Relaxed structures: Ga4Al2P5As

In Ga4Al2P5As, one Al atom in 6 (next to 3 As and 1 P) was replaced by Si, Zn or Sn. All runs used one cell of 36 atoms, in which the atoms and the lattice relaxed.

Ga4Al2P5As (P3m1), relaxed in r2SCAN (VASP):
{"group": "P3m1", "cell": {"a": 3.871, "c": 19.154}, "sites": [["Al", "1b", "1/3", "2/3", 0.3372], ["Al", "1b", "1/3", "2/3", 0.9974], ["As", "1a", 0, 0, 0.291], ["Ga", "1a", 0, 0, 0.1629], ["Ga", "1a", 0, 0, 0.5026], ["Ga", "1a", 0, 0, 0.8325], ["Ga", "1b", "1/3", "2/3", 0.6676], ["P", "1a", 0, 0, 0.6264], ["P", "1a", 0, 0, 0.9565], ["P", "1b", "1/3", "2/3", 0.1216], ["P", "1b", "1/3", "2/3", 0.4611], ["P", "1b", "1/3", "2/3", 0.7913]]}

Ga4Al2P5As (P3m1), relaxed in PBEsol (VASP):
{"group": "P3m1", "cell": {"a": 3.864, "c": 19.124}, "sites": [["Al", "1b", "1/3", "2/3", 0.3376], ["Al", "1b", "1/3", "2/3", 0.9972], ["As", "1a", 0, 0, 0.2906], ["Ga", "1a", 0, 0, 0.1626], ["Ga", "1a", 0, 0, 0.5029], ["Ga", "1a", 0, 0, 0.8323], ["Ga", "1b", "1/3", "2/3", 0.6676], ["P", "1a", 0, 0, 0.6266], ["P", "1a", 0, 0, 0.956], ["P", "1b", "1/3", "2/3", 0.1216], ["P", "1b", "1/3", "2/3", 0.4617], ["P", "1b", "1/3", "2/3", 0.7912]]}

Si substituting for Al (next to 3 As and 1 P) in Ga4Al2P5As (P3m1), 1 in 6, relaxed in r2SCAN (VASP):
{"group": "P31m", "cell": {"a": 6.707, "c": 19.078}, "sites": [["Al", "1a", 0, 0, 0.996], ["Al", "2b", "1/3", "2/3", 0.34], ["Al", "2b", "1/3", "2/3", 0.9976], ["As", "3c", 0, 0.326, 0.2927], ["Ga", "1a", 0, 0, 0.6678], ["Ga", "2b", "1/3", "2/3", 0.6663], ["Ga", "3c", 0, 0.3309, 0.1616], ["Ga", "3c", 0, 0.334, 0.8323], ["Ga", "3c", 0, 0.3341, 0.5019], ["P", "1a", 0, 0, 0.1206], ["P", "1a", 0, 0, 0.4576], ["P", "1a", 0, 0, 0.7918], ["P", "2b", "1/3", "2/3", 0.1228], ["P", "2b", "1/3", "2/3", 0.4621], ["P", "2b", "1/3", "2/3", 0.7908], ["P", "3c", 0, 0.3315, 0.6257], ["P", "3c", 0, 0.3341, 0.9568], ["Si", "1a", 0, 0, 0.3384]]}

Si substituting for Al (next to 3 As and 1 P) in Ga4Al2P5As (P3m1), 1 in 6, relaxed in PBEsol (VASP):
{"group": "P31m", "cell": {"a": 6.695, "c": 19.046}, "sites": [["Al", "1a", 0, 0, 0.9954], ["Al", "2b", "1/3", "2/3", 0.3405], ["Al", "2b", "1/3", "2/3", 0.9975], ["As", "3c", 0, 0.3258, 0.2922], ["Ga", "1a", 0, 0, 0.6679], ["Ga", "2b", "1/3", "2/3", 0.6664], ["Ga", "3c", 0, 0.3304, 0.1613], ["Ga", "3c", 0, 0.3339, 0.5023], ["Ga", "3c", 0, 0.3342, 0.832], ["P", "1a", 0, 0, 0.1203], ["P", "1a", 0, 0, 0.4582], ["P", "1a", 0, 0, 0.7918], ["P", "2b", "1/3", "2/3", 0.1229], ["P", "2b", "1/3", "2/3", 0.4628], ["P", "2b", "1/3", "2/3", 0.7907], ["P", "3c", 0, 0.3314, 0.6259], ["P", "3c", 0, 0.3344, 0.9563], ["Si", "1a", 0, 0, 0.3387]]}

Zn substituting for Al (next to 3 As and 1 P) in Ga4Al2P5As (P3m1), 1 in 6, relaxed in r2SCAN (VASP):
{"group": "P31m", "cell": {"a": 6.68, "c": 19.235}, "sites": [["Al", "1a", 0, 0, 0.9973], ["Al", "2b", "1/3", "2/3", 0.3381], ["Al", "2b", "1/3", "2/3", 0.9968], ["As", "3c", 0, 0.3299, 0.2894], ["Ga", "1a", 0, 0, 0.6677], ["Ga", "2b", "1/3", "2/3", 0.6681], ["Ga", "3c", 0, 0.3313, 0.5035], ["Ga", "3c", 0, 0.3331, 0.8324], ["Ga", "3c", 0, 0.3342, 0.1626], ["P", "1a", 0, 0, 0.121], ["P", "1a", 0, 0, 0.462], ["P", "1a", 0, 0, 0.791], ["P", "2b", "1/3", "2/3", 0.1204], ["P", "2b", "1/3", "2/3", 0.4612], ["P", "2b", "1/3", "2/3", 0.7913], ["P", "3c", 0, 0.3331, 0.9558], ["P", "3c", 0, 0.3341, 0.6268], ["Zn", "1a", 0, 0, 0.3416]]}

Zn substituting for Al (next to 3 As and 1 P) in Ga4Al2P5As (P3m1), 1 in 6, relaxed in PBEsol (VASP):
{"group": "P31m", "cell": {"a": 6.664, "c": 19.207}, "sites": [["Al", "1a", 0, 0, 0.9972], ["Al", "2b", "1/3", "2/3", 0.3383], ["Al", "2b", "1/3", "2/3", 0.9967], ["As", "3c", 0, 0.3278, 0.2893], ["Ga", "1a", 0, 0, 0.6675], ["Ga", "2b", "1/3", "2/3", 0.6681], ["Ga", "3c", 0, 0.3312, 0.5036], ["Ga", "3c", 0, 0.3331, 0.8323], ["Ga", "3c", 0, 0.3341, 0.1625], ["P", "1a", 0, 0, 0.121], ["P", "1a", 0, 0, 0.4621], ["P", "1a", 0, 0, 0.7908], ["P", "2b", "1/3", "2/3", 0.1205], ["P", "2b", "1/3", "2/3", 0.4617], ["P", "2b", "1/3", "2/3", 0.7912], ["P", "3c", 0, 0.333, 0.9554], ["P", "3c", 0, 0.3341, 0.6268], ["Zn", "1a", 0, 0, 0.3423]]}

Sn substituting for Al (next to 3 As and 1 P) in Ga4Al2P5As (P3m1), 1 in 6, relaxed in r2SCAN (VASP):
{"group": "P31m", "cell": {"a": 6.742, "c": 19.234}, "sites": [["Al", "1a", 0, 0, 0.9966], ["Al", "2b", "1/3", "2/3", 0.3403], ["Al", "2b", "1/3", "2/3", 0.9949], ["As", "3c", 0, 0.3553, 0.2875], ["Ga", "1a", 0, 0, 0.668], ["Ga", "2b", "1/3", "2/3", 0.669], ["Ga", "3c", 0, 0.3327, 0.8322], ["Ga", "3c", 0, 0.3358, 0.1581], ["Ga", "3c", 0, 0.338, 0.5058], ["P", "1a", 0, 0, 0.1213], ["P", "1a", 0, 0, 0.4697], ["P", "1a", 0, 0, 0.7914], ["P", "2b", "1/3", "2/3", 0.1186], ["P", "2b", "1/3", "2/3", 0.4628], ["P", "2b", "1/3", "2/3", 0.7921], ["P", "3c", 0, 0.3325, 0.9559], ["P", "3c", 0, 0.3345, 0.6284], ["Sn", "1a", 0, 0, 0.3379]]}

Sn substituting for Al (next to 3 As and 1 P) in Ga4Al2P5As (P3m1), 1 in 6, relaxed in PBEsol (VASP):
{"group": "P31m", "cell": {"a": 6.727, "c": 19.203}, "sites": [["Al", "1a", 0, 0, 0.9963], ["Al", "2b", "1/3", "2/3", 0.3409], ["Al", "2b", "1/3", "2/3", 0.9945], ["As", "3c", 0, 0.355, 0.2869], ["Ga", "1a", 0, 0, 0.668], ["Ga", "2b", "1/3", "2/3", 0.6693], ["Ga", "3c", 0, 0.3324, 0.8321], ["Ga", "3c", 0, 0.3358, 0.1575], ["Ga", "3c", 0, 0.3379, 0.5063], ["P", "1a", 0, 0, 0.1212], ["P", "1a", 0, 0, 0.4701], ["P", "1a", 0, 0, 0.7912], ["P", "2b", "1/3", "2/3", 0.1184], ["P", "2b", "1/3", "2/3", 0.4636], ["P", "2b", "1/3", "2/3", 0.7923], ["P", "3c", 0, 0.3323, 0.9555], ["P", "3c", 0, 0.3345, 0.6288], ["Sn", "1a", 0, 0, 0.3381]]}
